Relaxed structures: TaMo3C2N2

In TaMo3C2N2, one C atom in 8 was replaced by B, P or Cl. All runs used one cell of 32 atoms, in which the atoms and the lattice relaxed.

TaMo3C2N2 (P-6m2), relaxed in HSE06:
{"group": "P-6m2", "cell": {"a": 2.886, "c": 11.324}, "sites": [["C", "2i", "2/3", "1/3", 0.3776], ["Mo", "1b", 0, 0, 0.5], ["Mo", "2g", 0, 0, 0.2528], ["N", "2h", "1/3", "2/3", 0.1244], ["Ta", "1a", 0, 0, 0]]}

B substituting for C in TaMo3C2N2 (P-6m2), 1 in 8, relaxed in r2SCAN:
{"group": "P3m1", "cell": {"a": 5.825, "c": 11.401}, "sites": [["B", "1a", 0, 0, 0.3758], ["C", "1a", 0, 0, 0.6217], ["C", "3d", 0.0008, 0.5004, 0.3773], ["C", "3d", 0.5005, 0.001, 0.6247], ["Mo", "1c", "2/3", "1/3", 0.2534], ["Mo", "1c", "2/3", "1/3", 0.5004], ["Mo", "1c", "2/3", "1/3", 0.7475], ["Mo", "3d", 0.1635, 0.3271, 0.7474], ["Mo", "3d", 0.1685, 0.3369, 0.5011], ["Mo", "3d", 0.1699, 0.3398, 0.2515], ["N", "1b", "1/3", "2/3", 0.1208], ["N", "1b", "1/3", "2/3", 0.8757], ["N", "3d", 0.3331, 0.1665, 0.1233], ["N", "3d", 0.3338, 0.1669, 0.8768], ["Ta", "1c", "2/3", "1/3", 0.0001], ["Ta", "3d", 0.1666, 0.3332, 0.9994]]}

B substituting for C in TaMo3C2N2 (P-6m2), 1 in 8, relaxed in PBEsol:
{"group": "P3m1", "cell": {"a": 5.785, "c": 11.358}, "sites": [["B", "1a", 0, 0, 0.376], ["C", "1a", 0, 0, 0.6223], ["C", "3d", 0.0007, 0.5004, 0.3772], ["C", "3d", 0.5006, 0.0012, 0.6243], ["Mo", "1c", "2/3", "1/3", 0.2533], ["Mo", "1c", "2/3", "1/3", 0.5005], ["Mo", "1c", "2/3", "1/3", 0.7478], ["Mo", "3d", 0.166, 0.3321, 0.7477], ["Mo", "3d", 0.1683, 0.3366, 0.5013], ["Mo", "3d", 0.1698, 0.3396, 0.2511], ["N", "1b", "1/3", "2/3", 0.1214], ["N", "1b", "1/3", "2/3", 0.8757], ["N", "3d", 0.333, 0.1665, 0.1237], ["N", "3d", 0.3335, 0.1667, 0.8763], ["Ta", "1c", "2/3", "1/3", 0.0001], ["Ta", "3d", 0.1664, 0.3328, 0.9994]]}

B substituting for C in TaMo3C2N2 (P-6m2), 1 in 8, relaxed in HSE06:
{"group": "P3m1", "cell": {"a": 5.786, "c": 11.338}, "sites": [["B", "1a", 0, 0, 0.3765], ["C", "1a", 0, 0, 0.6216], ["C", "3d", 0.0007, 0.5004, 0.3777], ["C", "3d", 0.5005, 0.001, 0.6241], ["Mo", "1c", "2/3", "1/3", 0.2534], ["Mo", "1c", "2/3", "1/3", 0.5004], ["Mo", "1c", "2/3", "1/3", 0.7475], ["Mo", "3d", 0.1647, 0.3295, 0.7475], ["Mo", "3d", 0.1684, 0.3369, 0.5012], ["Mo", "3d", 0.17, 0.34, 0.2513], ["N", "1b", "1/3", "2/3", 0.1221], ["N", "1b", "1/3", "2/3", 0.8749], ["N", "3d", 0.3331, 0.1665, 0.1243], ["N", "3d", 0.3336, 0.1668, 0.8758], ["Ta", "1c", "2/3", "1/3", 0.0001], ["Ta", "3d", 0.1665, 0.333, 0.9994]]}

P substituting for C in TaMo3C2N2 (P-6m2), 1 in 8, relaxed in r2SCAN:
{"group": "P3m1", "cell": {"a": 5.882, "c": 11.444}, "sites": [["C", "1a", 0, 0, 0.6204], ["C", "3d", 0.0014, 0.5007, 0.3777], ["C", "3d", 0.5016, 0.0032, 0.6278], ["Mo", "1c", "2/3", "1/3", 0.2514], ["Mo", "1c", "2/3", "1/3", 0.5], ["Mo", "1c", "2/3", "1/3", 0.7483], ["Mo", "3d", 0.1535, 0.3069, 0.7488], ["Mo", "3d", 0.1734, 0.3469, 0.5066], ["Mo", "3d", 0.1842, 0.3684, 0.2483], ["N", "1b", "1/3", "2/3", 0.1133], ["N", "1b", "1/3", "2/3", 0.8745], ["N", "3d", 0.3347, 0.1673, 0.8772], ["N", "3d", 0.3361, 0.1681, 0.1216], ["P", "1a", 0, 0, 0.3733], ["Ta", "1c", "2/3", "1/3", 0.9997], ["Ta", "3d", 0.1666, 0.3332, 0.9985]]}

P substituting for C in TaMo3C2N2 (P-6m2), 1 in 8, relaxed in PBEsol:
{"group": "P3m1", "cell": {"a": 5.832, "c": 11.414}, "sites": [["C", "1a", 0, 0, 0.6225], ["C", "3d", 0.0014, 0.5007, 0.3774], ["C", "3d", 0.5016, 0.0032, 0.6271], ["Mo", "1c", "2/3", "1/3", 0.2516], ["Mo", "1c", "2/3", "1/3", 0.5002], ["Mo", "1c", "2/3", "1/3", 0.7485], ["Mo", "3d", 0.1588, 0.3176, 0.7491], ["Mo", "3d", 0.1732, 0.3464, 0.5063], ["Mo", "3d", 0.182, 0.364, 0.2475], ["N", "1b", "1/3", "2/3", 0.1146], ["N", "1b", "1/3", "2/3", 0.8749], ["N", "3d", 0.3343, 0.1672, 0.8769], ["N", "3d", 0.3357, 0.1679, 0.1221], ["P", "1a", 0, 0, 0.374], ["Ta", "1c", "2/3", "1/3", 0.9995], ["Ta", "3d", 0.1663, 0.3325, 0.9985]]}

P substituting for C in TaMo3C2N2 (P-6m2), 1 in 8, relaxed in HSE06:
{"group": "P3m1", "cell": {"a": 5.843, "c": 11.383}, "sites": [["C", "1a", 0, 0, 0.62], ["C", "3d", 0.0016, 0.5008, 0.3781], ["C", "3d", 0.5017, 0.0034, 0.6269], ["Mo", "1c", "2/3", "1/3", 0.2514], ["Mo", "1c", "2/3", "1/3", 0.4999], ["Mo", "1c", "2/3", "1/3", 0.7486], ["Mo", "3d", 0.1531, 0.3062, 0.7488], ["Mo", "3d", 0.1736, 0.3473, 0.5066], ["Mo", "3d", 0.184, 0.368, 0.2481], ["N", "1b", "1/3", "2/3", 0.1144], ["N", "1b", "1/3", "2/3", 0.874], ["N", "3d", 0.3347, 0.1674, 0.8761], ["N", "3d", 0.3359, 0.168, 0.1227], ["P", "1a", 0, 0, 0.3745], ["Ta", "1c", "2/3", "1/3", 0.9997], ["Ta", "3d", 0.1667, 0.3333, 0.9985]]}

Cl substituting for C in TaMo3C2N2 (P-6m2), 1 in 8, relaxed in r2SCAN:
{"group": "P3m1", "cell": {"a": 5.875, "c": 11.465}, "sites": [["C", "1a", 0, 0, 0.6199], ["C", "3d", 0.003, 0.5015, 0.3784], ["C", "3d", 0.5003, 0.0006, 0.6273], ["Cl", "1a", 0, 0, 0.3679], ["Mo", "1c", "2/3", "1/3", 0.2508], ["Mo", "1c", "2/3", "1/3", 0.5002], ["Mo", "1c", "2/3", "1/3", 0.7489], ["Mo", "3d", 0.155, 0.3099, 0.7493], ["Mo", "3d", 0.1745, 0.3491, 0.508], ["Mo", "3d", 0.1873, 0.3745, 0.2472], ["N", "1b", "1/3", "2/3", 0.1157], ["N", "1b", "1/3", "2/3", 0.8755], ["N", "3d", 0.3344, 0.1672, 0.8773], ["N", "3d", 0.3357, 0.1678, 0.1215], ["Ta", "1c", "2/3", "1/3", 0.9995], ["Ta", "3d", 0.1661, 0.3322, 0.9983]]}

Cl substituting for C in TaMo3C2N2 (P-6m2), 1 in 8, relaxed in PBEsol:
{"group": "P3m1", "cell": {"a": 5.825, "c": 11.418}, "sites": [["C", "1a", 0, 0, 0.622], ["C", "3d", 0.0024, 0.5012, 0.3779], ["C", "3d", 0.5006, 0.0011, 0.6264], ["Cl", "1a", 0, 0, 0.3699], ["Mo", "1c", "2/3", "1/3", 0.2512], ["Mo", "1c", "2/3", "1/3", 0.5005], ["Mo", "1c", "2/3", "1/3", 0.7487], ["Mo", "3d", 0.1605, 0.3209, 0.7494], ["Mo", "3d", 0.1734, 0.3469, 0.5071], ["Mo", "3d", 0.1844, 0.3688, 0.247], ["N", "1b", "1/3", "2/3", 0.117], ["N", "1b", "1/3", "2/3", 0.8757], ["N", "3d", 0.3342, 0.1671, 0.8769], ["N", "3d", 0.3356, 0.1678, 0.122], ["Ta", "1c", "2/3", "1/3", 0.9993], ["Ta", "3d", 0.1659, 0.3318, 0.9985]]}

Cl substituting for C in TaMo3C2N2 (P-6m2), 1 in 8, relaxed in HSE06:
{"group": "P3m1", "cell": {"a": 5.833, "c": 11.412}, "sites": [["C", "1a", 0, 0, 0.6198], ["C", "3d", 0.0035, 0.5017, 0.3791], ["C", "3d", 0.5001, 0.0003, 0.6262], ["Cl", "1a", 0, 0, 0.3689], ["Mo", "1c", "2/3", "1/3", 0.2506], ["Mo", "1c", "2/3", "1/3", 0.4999], ["Mo", "1c", "2/3", "1/3", 0.7493], ["Mo", "3d", 0.1548, 0.3096, 0.7494], ["Mo", "3d", 0.1745, 0.349, 0.5079], ["Mo", "3d", 0.1869, 0.3739, 0.2473], ["N", "1b", "1/3", "2/3", 0.1165], ["N", "1b", "1/3", "2/3", 0.875], ["N", "3d", 0.3344, 0.1672, 0.8762], ["N", "3d", 0.3356, 0.1678, 0.1224], ["Ta", "1c", "2/3", "1/3", 0.9995], ["Ta", "3d", 0.1662, 0.3324, 0.9983]]}
